Relaxed structures: VMoC2

Biaxial strain was applied to VMoC2 in the (110) plane. Positive strain is tensile. Indices refer to the conventional cell of the ordered crystal (P4/mmm). On the cubic axes of the simpler crystal in which Mo and V aren't told apart, (110) is of the type {100}. The atoms and the rest of the lattice relaxed, so that the only stress is the imposed one.

VMoC2 (P4/mmm), +0.75% biaxial strain in the (110) plane, relaxed in PBE (VASP):
{"group": "Cmmm", "cell": {"a": 4.266, "b": 4.312, "c": 4.299}, "sites": [["C", "2b", 0, 0.5, 0], ["C", "2d", 0, 0, 0.5], ["Mo", "2c", 0, 0.5, 0.5], ["V", "2a", 0, 0, 0]]}

VMoC2 (P4/mmm), +1.5% biaxial strain in the (110) plane, relaxed in PBE (VASP):
{"group": "Cmmm", "cell": {"a": 4.252, "b": 4.344, "c": 4.331}, "sites": [["C", "2b", 0, 0.5, 0], ["C", "2d", 0, 0, 0.5], ["Mo", "2c", 0, 0.5, 0.5], ["V", "2a", 0, 0, 0]]}

VMoC2 (P4/mmm), +2.25% biaxial strain in the (110) plane, relaxed in PBE (VASP):
{"group": "Cmmm", "cell": {"a": 4.238, "b": 4.376, "c": 4.363}, "sites": [["C", "2b", 0, 0.5, 0], ["C", "2d", 0, 0, 0.5], ["Mo", "2c", 0, 0.5, 0.5], ["V", "2a", 0, 0, 0]]}

VMoC2 (P4/mmm), +2.25% biaxial strain in the (110) plane, other dimensions held, relaxed in PBE (VASP):
{"group": "Cmmm", "cell": {"a": 4.28, "b": 4.376, "c": 4.363}, "sites": [["C", "2b", 0, 0.5, 0], ["C", "2d", 0, 0, 0.5], ["Mo", "2c", 0, 0.5, 0.5], ["V", "2a", 0, 0, 0]]}
